Relaxed structures from a DFT study of In on Ca's site in CaF2 (Fm-3m)

They can include metastable forms and reference structures, such as a clean host or a free molecule. Learned potentials proposed many of the starting structures, and made any amorphous part.

A periodic cell (Ca19F40In, charge -2, net moment 1 μB), relaxed in HSE06:
60
Lattice="-2.7192 5.4383 8.1575 8.1575 5.4383 2.7192 -8.1575 5.4383 -2.7192" pbc="T T T"
F -6.647 6.945 -1.172
Ca -2.697 2.749 -0.012
Ca -5.413 5.46 0.01
Ca -2.712 8.198 0.078
In -0.198 10.686 0.21
F -1.28 6.715 1.22
F -4.044 4.107 1.322
F -1.336 4.12 1.326
F -4.106 6.793 1.315
F 1.34 6.807 1.343
F -4.23 9.651 1.27
F 1.345 4.122 1.38
F 4.034 4.137 1.359
F 4.037 6.832 1.36
F -6.766 6.85 1.444
F 1.57 9.37 1.543
F -2.37 8.55 2.368
Ca 0.006 2.752 2.743
Ca -2.681 5.508 2.659
Ca 2.662 5.513 2.69
Ca -5.35 8.217 2.709
Ca -0.095 8.182 2.721
Ca -2.701 10.806 2.725
F -9.367 9.384 3.943
F -1.37 4.098 4.022
F -1.323 6.731 4.037
F -4.057 6.804 4.03
F 4.026 6.842 4.048
F -4.012 12.26 4.036
F 1.325 4.121 4.096
F 1.336 6.856 4.083
F -6.726 9.552 4.083
F -4.081 9.575 4.132
F 1.407 9.577 4.143
F -1.302 12.247 4.137
F -1.233 9.616 4.239
F 6.628 6.991 4.263
Ca -2.667 8.165 5.396
Ca 2.749 8.183 5.42
Ca -2.685 13.607 5.399
Ca 0.012 5.46 5.461
Ca -5.377 10.922 5.455
Ca 0.066 10.928 5.496
F -4.221 6.945 6.65
F -1.108 7.046 6.587
F 4.111 9.559 6.702
F 1.478 6.811 6.814
F -4.007 9.548 6.791
F 1.405 9.533 6.822
F -6.705 9.569 6.776
F -4.005 12.221 6.752
F -1.306 12.242 6.822
F -6.716 12.271 6.8
F 1.417 12.286 6.828
F -1.296 9.594 6.861
Ca -2.671 10.877 8.122
Ca 2.736 10.899 8.144
Ca 0.019 8.169 8.181
Ca 0.036 13.629 8.157
F 3.921 9.361 9.304

A periodic cell (Ca19F40In, charge -3), relaxed in HSE06:
60
Lattice="-2.7192 5.4383 8.1575 8.1575 5.4383 2.7192 -8.1575 5.4383 -2.7192" pbc="T T T"
F -5.817 7.771 -0.381
Ca -2.72 2.724 -0.032
Ca -5.429 5.545 -0.039
Ca -2.726 8.264 0.05
In -0.014 10.893 0.595
F -1.308 6.731 1.149
F -4.083 4.097 1.266
F -1.382 4.147 1.275
F 1.225 4.205 1.293
F -4.073 6.742 1.342
F 1.325 6.788 1.294
F -4.237 9.668 1.271
F -6.86 6.756 1.539
F 1.648 9.266 1.648
F -2.396 8.527 2.352
Ca -2.689 5.472 2.621
Ca 2.626 5.466 2.647
Ca -5.381 8.17 2.627
Ca 0.085 2.72 2.71
Ca -0.124 8.172 2.658
Ca -2.714 10.788 2.689
F -1.357 4.058 4.019
F -1.348 6.694 3.989
F 1.283 6.844 4.035
F 3.946 6.835 3.988
F -9.485 9.509 4.034
F -6.775 9.5 4.034
F -4.036 12.254 3.971
F 1.294 4.144 4.105
F -4.076 6.79 4.057
F -4.111 9.54 4.08
F -1.262 9.573 4.224
F 1.37 9.565 4.164
F -1.328 12.197 4.155
F 6.49 7.086 4.366
Ca -2.687 8.136 5.37
Ca 2.712 8.175 5.378
Ca -5.379 10.886 5.38
Ca -2.686 13.603 5.386
Ca -0.016 5.451 5.451
Ca 0.034 10.87 5.525
F -1.146 7.025 6.533
F 4.112 9.554 6.645
F -3.937 12.131 6.635
F -4.034 9.467 6.737
F -6.693 9.565 6.723
F -6.573 12.223 6.712
F -4.093 6.806 6.76
F 1.448 6.766 6.755
F 1.392 9.482 6.84
F -1.329 9.571 6.841
F -1.285 12.28 6.805
F 1.414 12.246 6.855
Ca -2.714 10.882 8.059
Ca 0.018 13.634 8.15
Ca 2.754 10.872 8.165
Ca -0.046 8.109 8.26
F 3.884 9.275 9.226
F 1.306 9.633 9.478
F 1.343 12.285 9.495

A periodic cell (Ca19F40In, charge -4, net moment 1 μB), relaxed in HSE06:
60
Lattice="-2.7192 5.4383 8.1575 8.1575 5.4383 2.7192 -8.1575 5.4383 -2.7192" pbc="T T T"
F -6.514 7.162 -0.982
Ca -5.463 5.337 -0.108
Ca -2.788 2.656 -0.016
Ca -0.096 5.431 -0.007
Ca -2.798 8.163 -0.043
F -1.56 6.671 1.18
F -1.45 4.043 1.286
F 3.953 6.662 1.35
F -4.223 6.811 1.288
F 1.11 6.765 1.316
F -4.261 9.555 1.317
F 3.927 4.026 1.351
F -4.09 4.1 1.354
F 1.204 4.177 1.421
F -6.924 6.843 1.519
F -1.73 9.185 1.636
F 2.363 8.509 2.41
Ca -2.799 5.449 2.634
Ca -0.072 2.734 2.747
Ca 2.582 5.459 2.682
Ca -5.506 8.155 2.71
Ca 0.042 8.275 2.737
Ca -2.731 10.855 2.694
F -9.222 9.169 3.702
F -1.474 6.801 3.835
F -1.474 4.132 3.949
F -4.154 6.731 3.961
F -4.035 9.446 4.037
F -6.694 9.558 4.044
F -4.009 12.222 4.012
F 1.242 4.091 4.104
F 1.31 6.73 4.061
F 3.998 6.772 4.075
F -1.391 12.274 4.144
F 6.63 6.9 4.215
F -1.414 9.644 4.168
F 1.262 9.688 4.207
Ca 2.609 8.185 5.329
Ca -5.354 10.84 5.395
In -10.119 10.874 5.428
Ca -2.769 13.618 5.404
Ca -0.038 5.542 5.494
Ca -2.607 8.079 5.494
Ca -0.076 10.899 5.551
F -0.338 7.789 5.764
F -4.412 7.065 6.51
F -6.576 9.504 6.718
F 4.012 9.48 6.706
F -3.988 9.556 6.738
F -4.062 12.231 6.71
F 1.614 6.792 6.825
F 1.373 9.573 6.845
F -6.69 12.177 6.768
F -1.428 12.187 6.856
F 1.302 12.29 6.883
F -1.404 9.589 6.967
Ca -0.004 8.057 8.052
Ca 2.691 10.878 8.154
Ca -0.065 13.657 8.282
F 3.869 9.385 9.355

A periodic cell (Ca19F40In, charge -5), relaxed in HSE06:
60
Lattice="-2.7192 5.4383 8.1575 8.1575 5.4383 2.7192 -8.1575 5.4383 -2.7192" pbc="T T T"
F -6.481 7.238 -0.937
Ca -5.493 5.398 -0.142
Ca -2.683 8.216 -0.106
Ca -2.809 2.703 -0.014
Ca -0.05 5.41 0.034
F -1.542 6.672 1.138
F -1.479 4.013 1.299
F -4.114 4.183 1.284
F -4.204 6.903 1.281
F 1.128 6.74 1.395
F 3.954 6.669 1.384
F -4.271 9.679 1.424
F 3.804 4.053 1.5
F 1.131 4.213 1.53
F -6.915 6.842 1.546
F -1.83 9.123 1.798
F 2.312 8.606 2.331
Ca -2.778 5.514 2.599
Ca 2.575 5.486 2.743
Ca -5.475 8.196 2.734
Ca 0.053 8.283 2.704
Ca -2.725 10.9 2.738
Ca -0.073 2.734 2.78
F -8.993 8.999 3.561
F -1.407 6.845 3.786
F -1.448 4.181 3.91
F -4.087 6.808 3.968
F -4.018 12.276 3.999
F 1.253 4.098 4.149
F 1.344 6.794 4.114
F 4.029 6.88 4.103
F -3.993 9.492 4.093
F -6.623 9.592 4.083
F 6.72 6.824 4.16
F -1.392 9.686 4.245
F 1.264 9.688 4.214
F -1.411 12.315 4.177
In -10.47 10.519 5.057
Ca 2.621 8.227 5.417
Ca -5.296 10.885 5.426
Ca -2.816 13.73 5.447
Ca -0.054 5.53 5.48
Ca -2.607 8.056 5.486
Ca -0.049 10.912 5.592
F -0.381 7.739 5.835
F -4.457 7.16 6.507
F 4.069 9.599 6.555
F -6.58 9.525 6.69
F -3.899 12.135 6.728
F -3.969 9.553 6.781
F -6.671 12.131 6.815
F 1.583 6.765 6.851
F 1.351 9.611 6.858
F 1.401 12.293 6.905
F -1.308 12.117 6.965
F -1.384 9.52 7.057
Ca 0.054 8.024 8.11
Ca 2.793 10.845 8.194
Ca -0.035 13.636 8.261
F 3.123 8.662 8.593

A periodic cell (Ca19F40In, charge -3, net moment 2 μB), relaxed in HSE06:
60
Lattice="-2.7192 5.4383 8.1575 8.1575 5.4383 2.7192 -8.1575 5.4383 -2.7192" pbc="T T T"
F -6.069 7.498 -0.666
Ca -2.753 2.756 -0.054
Ca -5.485 5.48 0.015
Ca -2.732 8.206 0.009
In -0.069 10.842 0.636
F -1.32 6.719 1.18
F -4.095 4.11 1.285
F -1.395 4.142 1.267
F 1.227 4.204 1.342
F 3.995 4.164 1.339
F -4.087 6.788 1.308
F 1.306 6.797 1.325
F -4.255 9.638 1.263
F 4.015 6.824 1.359
F -6.801 6.786 1.591
F 1.685 9.251 1.577
F -2.23 8.696 2.191
Ca -2.681 5.478 2.617
Ca 0.021 2.676 2.73
Ca 2.61 5.476 2.671
Ca -5.374 8.195 2.672
Ca -0.076 8.222 2.719
Ca -2.665 10.825 2.738
F -9.353 9.394 3.924
F -1.373 4.086 3.989
F -1.363 6.737 4
F -4.052 6.796 4.008
F 3.929 6.834 4.007
F -6.715 9.526 4.046
F -4.021 12.256 4.004
F 1.29 4.096 4.092
F 1.282 6.832 4.062
F -4.06 9.532 4.08
F 1.382 9.525 4.182
F -1.339 12.238 4.184
F 6.438 7.108 4.308
F -1.302 9.543 4.318
Ca -0.005 5.446 5.434
Ca -2.689 8.123 5.432
Ca 2.738 8.16 5.404
Ca -5.349 10.892 5.397
Ca -2.686 13.625 5.411
Ca 0.031 10.88 5.507
F -4.229 6.94 6.648
F -1.118 7.007 6.582
F -4.008 9.528 6.747
F -6.683 9.571 6.72
F 4.116 9.558 6.657
F -6.576 12.23 6.706
F -3.941 12.172 6.687
F 1.469 6.78 6.765
F 1.411 9.505 6.834
F -1.285 12.231 6.825
F -1.3 9.563 6.894
F 1.425 12.249 6.872
Ca -2.702 10.886 8.103
Ca 0.042 13.605 8.127
Ca 0.027 8.161 8.19
Ca 2.75 10.886 8.162
F 3.844 9.275 9.227

A periodic cell (Ca19F40In, charge +1), relaxed in DD-RSH-CAM:
60
Lattice="-2.7192 5.4383 8.1575 8.1575 5.4383 2.7192 -8.1575 5.4383 -2.7192" pbc="T T T"
F -6.888 6.708 -1.453
F -4.119 4.072 -1.346
F -4.118 6.806 -1.347
In 0.002 0.001 0
Ca -2.727 2.734 0.009
Ca -5.428 5.439 0.016
Ca 0 5.439 0.001
Ca -2.726 8.144 0.01
F -6.794 6.805 1.319
F -1.265 9.61 1.267
F 1.267 9.607 1.267
F -4.073 4.083 1.379
F -1.355 4.061 1.381
F 1.381 4.06 1.357
F -4.073 6.795 1.379
F -1.355 6.819 1.381
F 1.381 6.818 1.357
F -4.038 9.512 1.362
Ca 0.009 2.734 2.729
Ca -2.718 5.439 2.747
Ca 2.748 5.439 2.72
Ca 0.01 8.145 2.728
Ca -5.437 8.158 2.72
Ca -2.733 10.877 2.729
F 6.894 6.71 3.987
F -1.371 9.51 4.039
F 1.363 9.512 4.039
F -1.371 12.244 4.039
F -1.346 4.072 4.12
F 1.378 4.084 4.074
F -4.08 6.805 4.12
F -1.346 6.805 4.12
F 1.379 6.795 4.075
F 4.121 6.804 4.082
F -6.837 9.512 4.077
F -4.096 9.522 4.084
F -4.096 12.233 4.085
F -9.609 9.608 4.173
Ca 0.016 5.439 5.43
Ca -2.727 8.171 5.431
Ca 2.72 8.159 5.439
Ca -5.465 10.876 5.439
Ca 0.001 10.878 5.411
Ca -2.726 13.583 5.431
F 1.32 6.805 6.796
F -4.098 9.498 6.802
F -1.362 9.499 6.778
F 1.356 9.521 6.781
F 4.077 9.512 6.839
F 1.355 12.233 6.78
F -4.098 12.256 6.802
F -1.362 12.257 6.778
F -3.987 6.708 6.893
F -1.454 6.71 6.89
Ca 0.009 8.171 8.15
Ca 2.712 10.878 8.143
Ca 0.01 13.583 8.149
F 1.401 9.511 9.505
F 1.4 12.244 9.505
F 4.173 9.607 9.611

A periodic cell (Ca19F40In, net moment 1 μB), relaxed in DD-RSH-CAM:
60
Lattice="-2.7192 5.4383 8.1575 8.1575 5.4383 2.7192 -8.1575 5.4383 -2.7192" pbc="T T T"
F -4.076 4.081 -1.358
F -4.076 6.797 -1.358
F -6.772 6.825 -1.333
In 0.002 0.001 0.001
Ca -2.726 2.731 0
Ca -5.433 5.439 0.012
Ca 0.001 5.439 0.001
Ca -2.726 8.147 0
F -4.079 4.081 1.361
F -1.36 4.084 1.359
F 1.359 4.084 1.362
F 4.078 4.081 1.359
F -6.798 6.8 1.367
F -4.079 6.796 1.361
F -1.36 6.794 1.359
F 1.359 6.794 1.362
F 4.078 6.797 1.359
F -4.084 9.516 1.359
F -1.385 9.492 1.385
F 1.385 9.492 1.387
Ca 0 2.731 2.728
Ca -2.716 5.439 2.721
Ca 2.722 5.439 2.717
Ca 0 8.147 2.728
Ca -5.437 8.158 2.72
Ca -2.729 10.877 2.724
F -1.358 4.081 4.077
F 1.361 4.082 4.08
F -4.076 6.8 4.073
F -1.358 6.797 4.077
F 1.361 6.797 4.08
F 4.073 6.8 4.078
F 6.773 6.825 4.104
F -9.49 9.492 4.055
F -6.79 9.516 4.081
F -4.078 9.52 4.079
F -1.36 9.519 4.082
F 1.359 9.516 4.086
F -4.078 12.235 4.078
F -1.36 12.236 4.081
Ca 0.012 5.439 5.435
Ca -2.718 8.169 5.431
Ca 2.72 8.158 5.439
Ca -5.439 10.877 5.442
Ca -0.002 10.877 5.438
Ca -2.718 13.585 5.431
F -4.102 6.824 6.773
F -1.332 6.825 6.774
F 1.367 6.8 6.8
F -4.077 9.522 6.797
F -1.357 9.523 6.8
F 1.361 9.52 6.798
F 4.081 9.516 6.792
F -4.077 12.232 6.797
F -1.357 12.233 6.8
F 1.361 12.235 6.798
Ca 2.716 10.877 8.147
Ca 0.009 8.169 8.159
Ca 0.009 13.585 8.159
F 4.056 9.492 9.492

A periodic cell (Ca19F40In, charge -1), relaxed in DD-RSH-CAM:
60
Lattice="-2.7192 5.4383 8.1575 8.1575 5.4383 2.7192 -8.1575 5.4383 -2.7192" pbc="T T T"
F -6.64 6.949 -1.193
In 0.002 0.001 0.001
Ca -2.735 2.735 -0.01
Ca -5.428 5.439 0.019
Ca 0.001 5.439 0.001
Ca -2.735 8.144 -0.011
F -4.086 4.079 1.339
F -1.367 4.109 1.328
F -4.086 6.8 1.339
F -1.367 6.769 1.328
F 1.329 4.109 1.369
F 4.026 4.093 1.375
F -6.803 6.792 1.425
F 1.328 6.769 1.369
F 4.027 6.786 1.375
F -4.143 9.525 1.354
F -1.526 9.366 1.519
F 1.518 9.367 1.527
Ca -0.01 2.734 2.736
Ca -2.713 5.439 2.687
Ca 2.687 5.439 2.716
Ca -0.009 8.144 2.737
Ca -5.437 8.159 2.72
Ca -2.737 10.878 2.73
F -9.348 9.366 3.921
F -1.373 4.093 4.027
F -4.071 6.792 4.014
F -1.373 6.786 4.027
F 1.339 4.078 4.088
F 1.34 6.799 4.088
F 4.015 6.792 4.073
F -6.732 9.525 4.086
F -4.056 9.517 4.072
F -1.344 9.531 4.132
F 1.354 9.524 4.144
F -4.056 12.237 4.071
F -1.343 12.225 4.133
F 6.632 6.949 4.237
Ca 0.02 5.44 5.43
Ca -2.707 8.173 5.423
Ca 2.72 8.158 5.439
Ca -5.404 10.878 5.444
Ca -2.708 13.582 5.422
Ca -0.004 10.877 5.472
F -1.192 6.949 6.642
F -4.236 6.951 6.631
F 4.087 9.525 6.733
F 1.426 6.792 6.805
F -6.744 9.531 6.784
F -4.045 9.547 6.79
F -1.35 9.547 6.831
F 1.369 9.518 6.82
F -6.744 12.224 6.784
F -4.045 12.207 6.79
F -1.35 12.207 6.831
F 1.369 12.238 6.819
Ca 2.711 10.877 8.139
Ca 0.018 8.172 8.168
Ca 0.018 13.582 8.169
F 3.921 9.366 9.35

A periodic cell (Ca19F40In, charge -2, net moment 1 μB), relaxed in DD-RSH-CAM:
60
Lattice="-2.7192 5.4383 8.1575 8.1575 5.4383 2.7192 -8.1575 5.4383 -2.7192" pbc="T T T"
F -6.627 6.965 -1.149
Ca -2.7 2.746 -0.014
Ca -5.425 5.457 0.013
Ca -2.712 8.196 0.076
In -0.183 10.7 0.195
F -1.296 6.713 1.225
F -4.05 4.109 1.316
F -1.343 4.12 1.324
F -4.103 6.797 1.308
F -4.237 9.64 1.282
F 1.338 4.129 1.383
F 4.029 4.129 1.362
F 1.331 6.803 1.356
F 4.022 6.828 1.364
F -6.769 6.847 1.461
F 1.569 9.369 1.545
F -2.335 8.59 2.33
Ca 0.006 2.751 2.744
Ca -2.687 5.501 2.66
Ca 2.667 5.505 2.693
Ca -5.356 8.21 2.713
Ca -0.097 8.175 2.724
Ca -2.702 10.809 2.723
F -9.347 9.366 3.926
F -1.374 4.099 4.016
F -1.325 6.729 4.018
F -4.057 6.802 4.02
F -4.002 12.252 4.035
F 1.316 4.121 4.099
F 4.017 6.844 4.052
F 1.326 6.852 4.081
F -6.713 9.548 4.088
F -4.07 9.576 4.124
F -1.307 12.248 4.142
F -1.244 9.607 4.24
F 1.406 9.573 4.152
F 6.626 6.99 4.264
Ca -2.67 8.163 5.394
Ca 2.744 8.181 5.425
Ca -2.684 13.606 5.408
Ca 0.017 5.459 5.467
Ca -5.379 10.917 5.457
Ca 0.055 10.923 5.498
F -1.06 7.091 6.536
F -4.241 6.96 6.631
F 4.107 9.555 6.698
F -4.005 12.216 6.748
F 1.497 6.809 6.82
F 1.405 9.537 6.829
F -6.702 9.568 6.781
F -4.006 9.552 6.788
F -1.306 12.234 6.831
F -6.707 12.27 6.81
F 1.416 12.276 6.838
F -1.301 9.602 6.871
Ca -2.677 10.882 8.127
Ca 0.018 8.173 8.179
Ca 2.738 10.894 8.151
Ca 0.032 13.624 8.161
F 3.922 9.36 9.305

A periodic cell (Ca19F40In, charge -3), relaxed in DD-RSH-CAM:
60
Lattice="-2.7192 5.4383 8.1575 8.1575 5.4383 2.7192 -8.1575 5.4383 -2.7192" pbc="T T T"
F -5.829 7.751 -0.391
Ca -2.724 2.724 -0.028
Ca -5.419 5.546 -0.021
Ca -2.745 8.261 0.057
In -0.02 10.889 0.577
F -1.318 6.73 1.15
F -4.081 4.104 1.261
F -1.39 4.149 1.274
F 1.224 4.21 1.312
F -4.075 6.75 1.349
F 1.322 6.786 1.31
F -4.251 9.665 1.286
F -6.859 6.767 1.552
F 1.653 9.267 1.658
F -2.373 8.559 2.328
Ca -2.694 5.471 2.623
Ca -5.385 8.17 2.633
Ca 0.089 2.732 2.723
Ca 2.631 5.468 2.657
Ca -0.125 8.16 2.668
Ca -2.724 10.79 2.699
F -1.356 4.054 4.01
F -1.352 6.691 3.97
F -4.079 6.795 4.046
F 1.279 6.844 4.037
F 3.939 6.841 3.991
F -9.45 9.481 3.994
F -6.762 9.496 4.039
F -4.031 12.248 3.97
F 1.291 4.144 4.106
F -4.104 9.54 4.081
F -1.265 9.564 4.233
F 1.38 9.569 4.179
F -1.33 12.197 4.165
F 6.488 7.089 4.375
Ca -0.009 5.454 5.446
Ca -2.688 8.137 5.369
Ca 2.716 8.174 5.382
Ca -5.375 10.884 5.386
Ca -2.686 13.595 5.387
Ca 0.03 10.87 5.519
F -1.095 7.072 6.484
F 4.11 9.556 6.629
F -3.917 12.105 6.626
F -4.124 6.833 6.725
F -4.028 9.468 6.74
F -6.686 9.561 6.725
F -6.567 12.221 6.719
F 1.468 6.758 6.754
F 1.391 9.485 6.844
F -1.279 12.272 6.817
F -1.325 9.589 6.854
F 1.41 12.239 6.863
Ca -2.712 10.882 8.075
Ca 2.748 10.869 8.164
Ca 0.015 13.633 8.157
Ca -0.042 8.124 8.267
F 3.831 9.221 9.176
F 1.288 9.638 9.483
F 1.33 12.287 9.498

A periodic cell (Ca19F40In, charge -4, net moment 1 μB), relaxed in DD-RSH-CAM:
60
Lattice="-2.7192 5.4383 8.1575 8.1575 5.4383 2.7192 -8.1575 5.4383 -2.7192" pbc="T T T"
F -6.504 7.165 -0.979
Ca -5.448 5.344 -0.096
Ca -2.792 2.663 -0.022
Ca -0.084 5.433 -0.006
Ca -2.795 8.151 -0.039
F -1.567 6.647 1.16
F -1.448 4.049 1.274
F -4.086 4.1 1.346
F -4.221 6.809 1.283
F 1.111 6.764 1.324
F -4.273 9.557 1.316
F 3.918 4.028 1.359
F 1.192 4.186 1.434
F 3.939 6.657 1.351
F -6.921 6.847 1.53
F -1.779 9.129 1.693
F 2.35 8.533 2.394
Ca -2.788 5.443 2.625
Ca 2.576 5.461 2.685
Ca -5.505 8.158 2.708
Ca -2.728 10.849 2.702
Ca -0.062 2.736 2.75
Ca 0.04 8.261 2.759
F -9.218 9.17 3.702
F -1.475 6.793 3.837
F -1.47 4.125 3.938
F -4.155 6.72 3.929
F -4.036 9.451 4.033
F -6.678 9.557 4.043
F -3.997 12.214 4.019
F 1.241 4.098 4.106
F 1.31 6.737 4.063
F 3.986 6.771 4.071
F -1.409 9.648 4.186
F 1.269 9.682 4.218
F -1.381 12.272 4.161
F 6.583 6.943 4.26
Ca 2.615 8.181 5.33
Ca -5.356 10.842 5.397
In -10.149 10.873 5.423
Ca -2.757 13.614 5.403
Ca -0.015 5.532 5.488
Ca -2.609 8.105 5.486
Ca -0.071 10.899 5.549
F -0.354 7.765 5.783
F -4.463 7.125 6.447
F -6.572 9.51 6.719
F 4.022 9.478 6.687
F -3.97 9.583 6.73
F -4.045 12.22 6.703
F 1.622 6.793 6.826
F 1.38 9.574 6.848
F -6.678 12.179 6.766
F -1.411 12.183 6.866
F 1.306 12.283 6.883
F -1.384 9.596 6.977
Ca 0.017 8.072 8.055
Ca 2.692 10.887 8.145
Ca -0.05 13.64 8.28
F 3.824 9.343 9.306

A periodic cell (Ca19F40In, charge -5), relaxed in DD-RSH-CAM:
60
Lattice="-2.7192 5.4383 8.1575 8.1575 5.4383 2.7192 -8.1575 5.4383 -2.7192" pbc="T T T"
F -6.418 7.279 -0.888
Ca -5.47 5.407 -0.136
Ca -2.687 8.191 -0.105
Ca -2.808 2.704 -0.022
Ca -0.039 5.416 0.028
F -1.554 6.642 1.113
F -1.479 4.019 1.287
F -4.106 4.177 1.271
F -4.207 6.894 1.278
F 1.121 6.741 1.407
F 3.934 6.664 1.386
F -4.295 9.692 1.434
F 3.804 4.048 1.503
F 1.109 4.231 1.538
F -6.926 6.843 1.568
F -1.882 9.06 1.847
F 2.292 8.634 2.307
Ca -2.772 5.504 2.591
Ca 2.568 5.477 2.737
Ca -5.476 8.193 2.727
Ca 0.049 8.274 2.715
Ca -2.729 10.878 2.738
Ca -0.055 2.737 2.783
F -9.021 9.018 3.585
F -1.401 6.829 3.781
F -1.447 4.167 3.901
F -4.08 6.802 3.934
F -4.01 12.262 3.99
F 1.342 6.793 4.115
F 4.015 6.88 4.091
F -3.997 9.494 4.095
F -6.614 9.592 4.076
F 1.246 4.107 4.151
F 6.675 6.865 4.204
F 1.267 9.679 4.225
F -1.407 12.307 4.181
F -1.391 9.686 4.259
In -10.497 10.554 5.086
Ca 2.628 8.225 5.415
Ca -5.295 10.883 5.427
Ca -2.814 13.714 5.422
Ca -0.042 5.519 5.482
Ca -2.612 8.074 5.475
Ca -0.045 10.907 5.593
F -0.399 7.71 5.851
F -4.516 7.218 6.432
F 4.074 9.593 6.541
F -6.574 9.521 6.687
F -3.879 12.133 6.706
F 1.595 6.771 6.849
F -3.95 9.576 6.777
F -6.647 12.123 6.806
F 1.356 9.607 6.859
F 1.408 12.287 6.908
F -1.282 12.107 6.982
F -1.367 9.525 7.065
Ca 0.074 8.03 8.115
Ca 2.795 10.855 8.174
Ca -0.023 13.619 8.258
F 3.149 8.69 8.612

A periodic cell (Ca19F40In, charge -3, net moment 2 μB), relaxed in DD-RSH-CAM:
60
Lattice="-2.7192 5.4383 8.1575 8.1575 5.4383 2.7192 -8.1575 5.4383 -2.7192" pbc="T T T"
F -6.087 7.478 -0.683
Ca -2.759 2.759 -0.056
Ca -5.479 5.481 0.026
Ca -2.74 8.209 0.017
In -0.067 10.842 0.641
F -1.338 6.72 1.187
F -4.101 4.112 1.281
F -1.402 4.141 1.264
F 3.973 4.166 1.347
F -4.089 6.795 1.307
F 1.297 6.798 1.34
F -4.263 9.632 1.283
F 1.227 4.201 1.363
F 3.997 6.818 1.364
F -6.799 6.79 1.59
F 1.699 9.242 1.592
F -2.211 8.719 2.177
Ca -2.69 5.472 2.619
Ca 0.022 2.685 2.732
Ca 2.612 5.48 2.682
Ca -5.377 8.192 2.681
Ca -0.078 8.213 2.729
Ca -2.663 10.827 2.742
F -9.31 9.358 3.885
F -1.37 4.085 3.972
F -1.365 6.737 3.979
F -4.055 6.797 3.991
F 3.924 6.84 4.014
F -4.003 12.249 4.005
F 1.289 4.091 4.094
F 1.279 6.834 4.067
F -6.691 9.527 4.052
F -4.047 9.534 4.077
F 1.382 9.526 4.186
F -1.331 12.237 4.187
F 6.426 7.119 4.317
F -1.307 9.54 4.32
Ca 0.003 5.446 5.433
Ca -2.693 8.124 5.429
Ca 2.738 8.162 5.419
Ca -5.343 10.896 5.408
Ca -2.685 13.623 5.413
Ca 0.029 10.877 5.517
F -1.063 7.063 6.524
F -4.273 6.978 6.603
F 4.117 9.558 6.644
F -3.997 9.533 6.749
F -6.677 9.57 6.724
F -6.571 12.239 6.722
F -3.929 12.164 6.689
F 1.488 6.774 6.77
F 1.406 9.505 6.841
F -1.284 12.22 6.839
F -1.296 9.571 6.909
F 1.423 12.248 6.875
Ca -2.704 10.886 8.112
Ca 0.044 13.604 8.13
Ca 0.034 8.161 8.192
Ca 2.741 10.881 8.158
F 3.783 9.218 9.172

A periodic cell (Ca19F40In, charge -2, atomic moments summing to 0.4 μB), relaxed in r2SCAN:
60
Lattice="-2.7192 5.4383 8.1575 8.1575 5.4383 2.7192 -8.1575 5.4383 -2.7192" pbc="T T T"
F -6.662 6.912 -1.207
Ca -2.694 2.721 -0.035
Ca -5.425 5.432 -0.017
Ca -2.704 8.19 0.065
In -0.205 10.653 0.198
F -1.284 6.697 1.213
F -4.045 4.084 1.305
F -1.336 4.096 1.314
F 4.037 4.108 1.345
F -4.108 6.769 1.293
F 1.342 6.787 1.319
F -4.215 9.627 1.257
F 1.351 4.094 1.356
F -6.762 6.825 1.414
F 1.561 9.346 1.514
F -2.397 8.495 2.377
Ca -2.683 5.489 2.65
Ca 0.011 2.729 2.722
Ca 2.67 5.488 2.672
Ca -5.345 8.191 2.695
Ca -0.097 8.164 2.696
Ca -2.692 10.779 2.692
F -9.378 9.361 3.934
F -1.363 4.082 4.01
F -1.316 6.71 4.029
F -4.065 6.775 4.026
F 4.036 6.819 4.024
F -4.016 12.232 4.02
F 1.336 4.093 4.077
F 1.339 6.83 4.059
F -6.724 9.522 4.07
F 1.403 9.547 4.117
F -4.079 9.555 4.118
F -1.305 12.223 4.111
F 6.64 6.967 4.235
F -1.241 9.596 4.202
Ca -2.666 8.138 5.379
Ca 2.748 8.157 5.403
Ca -5.386 10.899 5.438
Ca -2.689 13.586 5.383
Ca 0.019 5.433 5.454
Ca 0.069 10.903 5.475
F -4.203 6.907 6.648
F -1.119 7.004 6.579
F 4.11 9.535 6.692
F -4.012 12.205 6.746
F 1.474 6.788 6.793
F -6.717 9.54 6.763
F -4.021 9.523 6.771
F 1.403 9.507 6.803
F -1.304 9.56 6.822
F -6.724 12.246 6.788
F -1.31 12.218 6.796
F 1.421 12.263 6.807
Ca -2.673 10.849 8.101
Ca 2.736 10.871 8.135
Ca 0.036 13.603 8.136
Ca 0.017 8.141 8.154
F 3.932 9.341 9.295
F 1.327 12.244 9.497
